Al5P4As (I-4m2)

This crystal was derived from In5P4As (I-4m2; itself made from InP by substitution) by replacing In by Al.

How was it computed?
We optimised the atoms and lattice with plane-wave PBE in Quantum ESPRESSO, keeping the symmetry. For comparison we relaxed it with the machine-learned potential SevenNet-0.

Computing times, on virtual CPUs of a shared server
Method | k-points | One run
PBE (Quantum ESPRESSO) | 7×7×7 | 1.9 min on 6 CPUs
SevenNet-0 | n/a | under 1 s on 1 CPU
One run is the wall time to compute the 10-atom cell from scratch, at fixed geometry with those k-points, plus any analysis of its bands, orbitals and charges, which differs between methods.

The formation energy's elemental references include orthorhombic P.

Where are the atoms?
The crystal is tetragonal (I-4m2). Its primitive cell in POSCAR format:
Al5P4As
1.0
0 -3.9253 0
-3.9253 0 0
1.9627 -1.9627 -13.8692
P As Al
4 1 5
Direct
0.0492 0.4508 0.9016
0.4508 0.0492 0.0984
0.8523 0.6477 0.2953
0.6477 0.8523 0.7047
0.25 0.25 0.5
0.697 0.303 0.6061
0.0984 0.9016 0.8032
0.5 0.5 0
0.9016 0.0984 0.1968
0.303 0.697 0.3939

What does the calculation predict?
Method | Band gap (eV) | Formation energy (eV/atom) | Volume per atom (Å³) | Bulk modulus (GPa)
PBE | 1.53 | −0.603 | 21.37 | n/a
SevenNet-0 | n/a | −0.618 | 21.30 | 84

In PBE the gap is indirect; the valence edge is mainly P p and As p.

What is known of its stability?
At 0 K, SevenNet-0 finds no imaginary vibration in a supercell of 40 atoms.